Crystal record: In2CoF4 (I4/mmm)

The starting structure is that of Tl2CoF4 (I4/mmm), with Tl replaced by In.

Method
The geometry is from r2SCAN (our DFT code, 500 eV cutoff) under symmetry constraints. Single-point runs followed with the hybrid HSE06 (our DFT code). Values from PBEsol (our DFT code) and the machine-learned potential PET-OMat-S follow a separate relaxation.

Computing times, on virtual CPUs of a shared Intel Xeon (Granite Rapids) server
Method | k-points | One run
r2SCAN (our DFT code) | 9×9×9 | 2.4 min on 2 CPUs
r2SCAN (VASP) | 9×9×9 | not given
PBEsol (our DFT code) | 9×9×9 | 1.9 min on 2 CPUs
r2SCAN+rVV10 (our DFT code) | 9×9×9 | 3.2 min on 1 CPU
HSE06 (our DFT code) | 5×5×5 | 4.3 min on 2 CPUs
PET-OMat-S | n/a | under 1 s on 1 CPU
One run is the wall time to compute the 7-atom cell from scratch, at fixed geometry with those k-points, plus any analysis of its bands, orbitals and charges, which differs between methods.

A machine-learned potential finds that this structure, once disturbed, distorts and gains at least 57 meV per atom. The density of states is a broadened average over interpolated bands, and can be 20% or more from the value at the Fermi level itself. The spins were started parallel, and another order may lie lower.

Structure
The crystal is tetragonal, I4/mmm (No. 139), with a = 3.993 Å, c = 14.511 Å. Its sites are F 4e (0, 0, 0.1431), 4c (0, 1/2, 0); Co 2a (0, 0, 0); In 4e (0, 0, 0.3469).

Stability
At 0 K, PET-OMat-S finds it unstable, with imaginary vibration at the zone centre (down to 59i cm⁻¹).

Properties
Property | r2SCAN | HSE06 | PBEsol | PET-OMat-S
Band gap (eV) | 0.75 | 2.99 | 0.00 | n/a
Formation energy (eV/atom) | −1.890 | n/a | −1.548 | n/a
Spin moment per atom (μB) | 0.43 | 0.43 | 0.43 | n/a
Volume per atom (Å³) | 16.53 | n/a | 16.06 | 17.44
Density of states at E_F (states/eV per atom) | n/a | n/a | 0.72 | n/a

In r2SCAN the valence edge is mainly Co d; the conduction edge is mainly Co d. In VASP, r2SCAN gives a band gap of 0.00 eV.